Crystal record: ZrCr2Se8 (P-3m1)

This crystal was derived from HfMo2O8 (P-3m1) by replacing O by Se, then replacing Hf by Zr, then replacing Mo by Cr.

Structure relaxed by r2SCAN+D3(BJ) in our DFT code. Also run on that structure: mTASK (VASP). Relaxed separately: rVV10 (our DFT code).

Computing times, on virtual CPUs of a shared AMD EPYC server
Method | k-points | One run
r2SCAN+D3(BJ) (our DFT code) | 5×5×5 | 60 s on 1 CPU
r2SCAN+D3(BJ) (GPAW) | 5×5×5 | not given
rVV10 (our DFT code) | 5×5×5 | 42 s on 1 CPU
r2SCAN+rVV10 (VASP) | 5×5×5 | not given
mTASK (VASP) | 5×5×5 | not given
PBEsol+DMFT (w2dynamics) | 6×6×6 | not given
One run is the wall time to compute the 11-atom cell from scratch, at fixed geometry with those k-points, plus any analysis of its bands, orbitals and charges, which differs between methods. DMFT's k-points and times are for primitive cells, which can have fewer atoms, and one run covers its bands and all the iterations of its loop.

A machine-learned potential finds that this structure, once disturbed, distorts and gains at least 46 meV per atom. The properties listed below are for a state with no moment on Cr. mTASK is a more strongly nonlocal form of the meta-GGA TASK, made for the gaps of low-dimensional materials. The density of states is a broadened average over interpolated bands, and can be 20% or more from the value at the Fermi level itself.

{"space_group": "P-3m1 (No. 164)", "abc_angstrom": [7.326, 7.326, 6.193], "angles": [90, 90, 120], "sites": [["Se", "2d", 0.6667, 0.3333, 0.3042], ["Se", "6i", 0.1658, 0.3315, 0.2563], ["Cr", "2d", 0.3333, 0.6667, 0.3525], ["Zr", "1a", 0, 0, 0]]}

Method | Formation energy (eV/atom) | Volume per atom (Å³) | Density of states within 0.4 eV of E_F (states/eV per atom) | Highest phonon at Γ (cm⁻¹)
r2SCAN+D3(BJ) | −0.260 | 26.17 | 0.55 | n/a
rVV10 | −0.217 | 26.95 | 0.70 | 397
mTASK | n/a | n/a | 0.41 | n/a

It has no band gap in r2SCAN+D3(BJ), and the states at the Fermi level are mainly Se p and Cr d. LDA in the program VASP has no result, as it relaxes the crystal to another structure. Dynamical mean-field theory (PBEsol+DMFT in w2dynamics; U = 4.5 eV and J = 0.7 eV on Cr d; a static U of 3 eV on Se p) describes the paramagnet at 600 K. Such results depend on U and J, and some true Mott insulators stay metals. The paramagnet is a Fermi liquid. It has a mass enhancement of 1.1 and no large unscreened d moment.

At 0 K, rVV10 finds it unstable, with imaginary vibration at the zone centre (down to 46i cm⁻¹).